Relaxed structures: Be3N2

Biaxial strain was applied to Be3N2 in the (0001) plane. Positive strain is tensile. The atoms and the rest of the lattice relaxed, so that the only stress is the imposed one.

Be3N2 (P63/mmc), relaxed in HSE06 (VASP):
{"group": "P6_3/mmc", "cell": {"a": 2.83, "c": 9.701}, "sites": [["Be", "2b", 0, 0, 0.25], ["Be", "4f", "1/3", "2/3", 0.0781], ["N", "2a", 0, 0, 0], ["N", "2c", "1/3", "2/3", 0.25]]}

Be3N2 (P63/mmc), relaxed in PBEsol (GPAW):
{"group": "P6_3/mmc", "cell": {"a": 2.853, "c": 9.767}, "sites": [["Be", "2b", 0, 0, 0.25], ["Be", "4f", "1/3", "2/3", 0.0782], ["N", "2a", 0, 0, 0], ["N", "2c", "1/3", "2/3", 0.25]]}

Be3N2 (P63/mmc), relaxed in optB88-vdW (VASP):
{"group": "P6_3/mmc", "cell": {"a": 2.847, "c": 9.782}, "sites": [["Be", "2b", 0, 0, 0.25], ["Be", "4f", "1/3", "2/3", 0.0784], ["N", "2a", 0, 0, 0], ["N", "2c", "1/3", "2/3", 0.25]]}

Be3N2 (P63/mmc), relaxed in rMS-RPBEl (VASP):
{"group": "P6_3/mmc", "cell": {"a": 2.862, "c": 9.814}, "sites": [["Be", "2b", 0, 0, 0.25], ["Be", "4f", "1/3", "2/3", 0.0784], ["N", "2a", 0, 0, 0], ["N", "2c", "1/3", "2/3", 0.25]]}

Be3N2 (P63/mmc), relaxed in rSCAN (VASP):
{"group": "P6_3/mmc", "cell": {"a": 2.832, "c": 9.712}, "sites": [["Be", "2b", 0, 0, 0.25], ["Be", "4f", "1/3", "2/3", 0.0783], ["N", "2a", 0, 0, 0], ["N", "2c", "1/3", "2/3", 0.25]]}

Be3N2 (P63/mmc), -1.5% biaxial strain in the (0001) plane, relaxed in HSE06 (VASP):
{"group": "P6_3/mmc", "cell": {"a": 2.787, "c": 9.751}, "sites": [["Be", "2b", 0, 0, 0.25], ["Be", "4f", "1/3", "2/3", 0.0782], ["N", "2a", 0, 0, 0], ["N", "2c", "1/3", "2/3", 0.25]]}

Be3N2 (P63/mmc), -1.5% biaxial strain in the (0001) plane, relaxed in PBEsol (GPAW):
{"group": "P6_3/mmc", "cell": {"a": 2.81, "c": 9.819}, "sites": [["Be", "2b", 0, 0, 0.25], ["Be", "4f", "1/3", "2/3", 0.0783], ["N", "2a", 0, 0, 0], ["N", "2c", "1/3", "2/3", 0.25]]}

Be3N2 (P63/mmc), -1.5% biaxial strain in the (0001) plane, relaxed in r2SCAN (VASP):
{"group": "P6_3/mmc", "cell": {"a": 2.797, "c": 9.79}, "sites": [["Be", "2b", 0, 0, 0.25], ["Be", "4f", "1/3", "2/3", 0.0784], ["N", "2a", 0, 0, 0], ["N", "2c", "1/3", "2/3", 0.25]]}

Be3N2 (P63/mmc), -1.5% biaxial strain in the (0001) plane, relaxed in optB88-vdW (VASP):
{"group": "P6_3/mmc", "cell": {"a": 2.805, "c": 9.831}, "sites": [["Be", "2b", 0, 0, 0.25], ["Be", "4f", "1/3", "2/3", 0.0784], ["N", "2a", 0, 0, 0], ["N", "2c", "1/3", "2/3", 0.25]]}

Be3N2 (P63/mmc), -1.5% biaxial strain in the (0001) plane, relaxed in rMS-RPBEl (VASP):
{"group": "P6_3/mmc", "cell": {"a": 2.819, "c": 9.863}, "sites": [["Be", "2b", 0, 0, 0.25], ["Be", "4f", "1/3", "2/3", 0.0784], ["N", "2a", 0, 0, 0], ["N", "2c", "1/3", "2/3", 0.25]]}

Be3N2 (P63/mmc), -1.5% biaxial strain in the (0001) plane, relaxed in rSCAN (VASP):
{"group": "P6_3/mmc", "cell": {"a": 2.79, "c": 9.76}, "sites": [["Be", "2b", 0, 0, 0.25], ["Be", "4f", "1/3", "2/3", 0.0783], ["N", "2a", 0, 0, 0], ["N", "2c", "1/3", "2/3", 0.25]]}

Be3N2 (P63/mmc), +1.5% biaxial strain in the (0001) plane, relaxed in HSE06 (VASP):
{"group": "P6_3/mmc", "cell": {"a": 2.872, "c": 9.652}, "sites": [["Be", "2b", 0, 0, 0.25], ["Be", "4f", "1/3", "2/3", 0.0781], ["N", "2a", 0, 0, 0], ["N", "2c", "1/3", "2/3", 0.25]]}

Be3N2 (P63/mmc), +1.5% biaxial strain in the (0001) plane, relaxed in PBEsol (GPAW):
{"group": "P6_3/mmc", "cell": {"a": 2.896, "c": 9.715}, "sites": [["Be", "2b", 0, 0, 0.25], ["Be", "4f", "1/3", "2/3", 0.0781], ["N", "2a", 0, 0, 0], ["N", "2c", "1/3", "2/3", 0.25]]}

Be3N2 (P63/mmc), +1.5% biaxial strain in the (0001) plane, relaxed in r2SCAN (VASP):
{"group": "P6_3/mmc", "cell": {"a": 2.882, "c": 9.691}, "sites": [["Be", "2b", 0, 0, 0.25], ["Be", "4f", "1/3", "2/3", 0.0784], ["N", "2a", 0, 0, 0], ["N", "2c", "1/3", "2/3", 0.25]]}

Be3N2 (P63/mmc), +1.5% biaxial strain in the (0001) plane, relaxed in optB88-vdW (VASP):
{"group": "P6_3/mmc", "cell": {"a": 2.89, "c": 9.732}, "sites": [["Be", "2b", 0, 0, 0.25], ["Be", "4f", "1/3", "2/3", 0.0784], ["N", "2a", 0, 0, 0], ["N", "2c", "1/3", "2/3", 0.25]]}

Be3N2 (P63/mmc), +1.5% biaxial strain in the (0001) plane, relaxed in rMS-RPBEl (VASP):
{"group": "P6_3/mmc", "cell": {"a": 2.905, "c": 9.765}, "sites": [["Be", "2b", 0, 0, 0.25], ["Be", "4f", "1/3", "2/3", 0.0784], ["N", "2a", 0, 0, 0], ["N", "2c", "1/3", "2/3", 0.25]]}

Be3N2 (P63/mmc), +1.5% biaxial strain in the (0001) plane, relaxed in rSCAN (VASP):
{"group": "P6_3/mmc", "cell": {"a": 2.875, "c": 9.664}, "sites": [["Be", "2b", 0, 0, 0.25], ["Be", "4f", "1/3", "2/3", 0.0783], ["N", "2a", 0, 0, 0], ["N", "2c", "1/3", "2/3", 0.25]]}

Be3N2 (P63/mmc), +3% biaxial strain in the (0001) plane, relaxed in HSE06 (VASP):
{"group": "P6_3/mmc", "cell": {"a": 2.915, "c": 9.601}, "sites": [["Be", "2b", 0, 0, 0.25], ["Be", "4f", "1/3", "2/3", 0.0781], ["N", "2a", 0, 0, 0], ["N", "2c", "1/3", "2/3", 0.25]]}

Be3N2 (P63/mmc), +3% biaxial strain in the (0001) plane, relaxed in PBEsol (GPAW):
{"group": "P6_3/mmc", "cell": {"a": 2.939, "c": 9.662}, "sites": [["Be", "2b", 0, 0, 0.25], ["Be", "4f", "1/3", "2/3", 0.0781], ["N", "2a", 0, 0, 0], ["N", "2c", "1/3", "2/3", 0.25]]}

Be3N2 (P63/mmc), +3% biaxial strain in the (0001) plane, relaxed in r2SCAN (VASP):
{"group": "P6_3/mmc", "cell": {"a": 2.925, "c": 9.641}, "sites": [["Be", "2b", 0, 0, 0.25], ["Be", "4f", "1/3", "2/3", 0.0784], ["N", "2a", 0, 0, 0], ["N", "2c", "1/3", "2/3", 0.25]]}

Be3N2 (P63/mmc), +3% biaxial strain in the (0001) plane, relaxed in optB88-vdW (VASP):
{"group": "P6_3/mmc", "cell": {"a": 2.933, "c": 9.681}, "sites": [["Be", "2b", 0, 0, 0.25], ["Be", "4f", "1/3", "2/3", 0.0784], ["N", "2a", 0, 0, 0], ["N", "2c", "1/3", "2/3", 0.25]]}

Be3N2 (P63/mmc), +3% biaxial strain in the (0001) plane, relaxed in rMS-RPBEl (VASP):
{"group": "P6_3/mmc", "cell": {"a": 2.948, "c": 9.714}, "sites": [["Be", "2b", 0, 0, 0.25], ["Be", "4f", "1/3", "2/3", 0.0784], ["N", "2a", 0, 0, 0], ["N", "2c", "1/3", "2/3", 0.25]]}

Be3N2 (P63/mmc), +3% biaxial strain in the (0001) plane, relaxed in rSCAN (VASP):
{"group": "P6_3/mmc", "cell": {"a": 2.917, "c": 9.614}, "sites": [["Be", "2b", 0, 0, 0.25], ["Be", "4f", "1/3", "2/3", 0.0783], ["N", "2a", 0, 0, 0], ["N", "2c", "1/3", "2/3", 0.25]]}

Be3N2 (P63/mmc), +3% biaxial strain in the (0001) plane, other dimensions held, relaxed in HSE06 (VASP):
{"group": "P6_3/mmc", "cell": {"a": 2.915, "c": 9.701}, "sites": [["Be", "2b", 0, 0, 0.25], ["Be", "4f", "1/3", "2/3", 0.0783], ["N", "2a", 0, 0, 0], ["N", "2c", "1/3", "2/3", 0.25]]}

Be3N2 (P63/mmc), +3% biaxial strain in the (0001) plane, other dimensions held, relaxed in PBEsol (GPAW):
{"group": "P6_3/mmc", "cell": {"a": 2.939, "c": 9.767}, "sites": [["Be", "2b", 0, 0, 0.25], ["Be", "4f", "1/3", "2/3", 0.0783], ["N", "2a", 0, 0, 0], ["N", "2c", "1/3", "2/3", 0.25]]}

Be3N2 (P63/mmc), +3% biaxial strain in the (0001) plane, other dimensions held, relaxed in r2SCAN (VASP):
{"group": "P6_3/mmc", "cell": {"a": 2.925, "c": 9.741}, "sites": [["Be", "2b", 0, 0, 0.25], ["Be", "4f", "1/3", "2/3", 0.0786], ["N", "2a", 0, 0, 0], ["N", "2c", "1/3", "2/3", 0.25]]}

Be3N2 (P63/mmc), +3% biaxial strain in the (0001) plane, other dimensions held, relaxed in optB88-vdW (VASP):
{"group": "P6_3/mmc", "cell": {"a": 2.933, "c": 9.782}, "sites": [["Be", "2b", 0, 0, 0.25], ["Be", "4f", "1/3", "2/3", 0.0786], ["N", "2a", 0, 0, 0], ["N", "2c", "1/3", "2/3", 0.25]]}

Be3N2 (P63/mmc), +3% biaxial strain in the (0001) plane, other dimensions held, relaxed in rMS-RPBEl (VASP):
{"group": "P6_3/mmc", "cell": {"a": 2.948, "c": 9.814}, "sites": [["Be", "2b", 0, 0, 0.25], ["Be", "4f", "1/3", "2/3", 0.0786], ["N", "2a", 0, 0, 0], ["N", "2c", "1/3", "2/3", 0.25]]}

Be3N2 (P63/mmc), +3% biaxial strain in the (0001) plane, other dimensions held, relaxed in rSCAN (VASP):
{"group": "P6_3/mmc", "cell": {"a": 2.917, "c": 9.712}, "sites": [["Be", "2b", 0, 0, 0.25], ["Be", "4f", "1/3", "2/3", 0.0785], ["N", "2a", 0, 0, 0], ["N", "2c", "1/3", "2/3", 0.25]]}
